Relaxed structures: In5AlN6

Films of In5AlN6 with (10-10) faces were cut to different thicknesses. Each has the bulk's composition, and bare surfaces. Indices refer to the conventional cell of the ordered crystal (P31m). The in-plane lattice was held at the bulk's, and all atoms relaxed.

The (10-10) surface of In5AlN6 (P31m), 5.2 Å film, relaxed in PBEsol (VASP):
12
Lattice="5.5931 0 0 0 5.9965 0 0 0 16.4622" pbc="T T F"
N 2.137 0.058 6.382
N 4.927 3.878 6.652
In 2.875 4.119 6.659
In 0.093 5.828 6.669
In 2.75 1.049 8.231
N 4.919 1.171 8.231
N 1.859 3.003 8.231
Al 5.532 2.988 8.231
N 4.927 3.878 9.81
In 2.875 4.119 9.803
In 0.093 5.828 9.793
N 2.137 0.058 10.08

The (10-10) surface of In5AlN6 (P31m), 10.4 Å film, relaxed in PBEsol (VASP):
24
Lattice="5.5931 0 0 0 5.9965 0 0 0 21.6555" pbc="T T F"
N 2.146 0.062 6.334
N 4.924 3.917 6.721
In 2.881 4.142 6.694
In 0.124 5.841 6.73
In 2.787 1.057 8.128
N 4.945 1.182 8.238
N 1.88 2.995 8.198
Al 5.568 2.987 8.217
N 4.961 3.879 9.821
In 2.785 3.947 9.935
N 2.146 5.993 9.919
In 5.572 5.974 9.974
In 2.785 0.949 11.721
N 2.146 2.995 11.736
In 5.572 2.976 11.682
N 4.961 0.88 11.834
N 4.945 4.18 13.418
Al 5.568 5.985 13.439
In 2.787 4.055 13.527
N 1.88 5.993 13.457
N 4.924 0.919 14.935
In 0.124 2.843 14.926
In 2.881 1.143 14.961
N 2.146 3.06 15.322

The (10-10) surface of In5AlN6 (P31m), 15.6 Å film, relaxed in PBEsol (VASP):
36
Lattice="5.5931 0 0 0 5.9965 0 0 0 26.8488" pbc="T T F"
N 2.145 0.072 6.329
N 4.923 3.925 6.728
In 2.88 4.15 6.678
In 0.127 5.848 6.743
In 2.789 1.063 8.126
N 1.882 3.001 8.181
Al 5.57 2.996 8.223
N 4.948 1.189 8.255
N 4.971 3.886 9.832
N 2.151 0.004 9.914
In 2.795 3.957 9.905
In 5.578 5.981 9.991
In 2.792 0.951 11.724
N 2.148 2.985 11.687
In 5.581 2.981 11.703
N 4.962 0.893 11.865
In 2.799 4.042 13.424
N 4.967 4.17 13.424
Al 0.002 5.978 13.424
N 1.899 5.987 13.424
N 4.962 0.893 14.984
In 2.792 0.951 15.125
In 5.581 2.981 15.145
N 2.148 2.985 15.162
N 2.151 0.004 16.934
In 2.795 3.957 16.944
In 5.578 5.981 16.857
N 4.971 3.886 17.017
N 4.948 1.189 18.594
Al 5.57 2.996 18.626
In 2.789 1.063 18.723
N 1.882 3.001 18.668
N 4.923 3.925 20.121
In 0.127 5.848 20.105
In 2.88 4.15 20.171
N 2.145 0.072 20.52
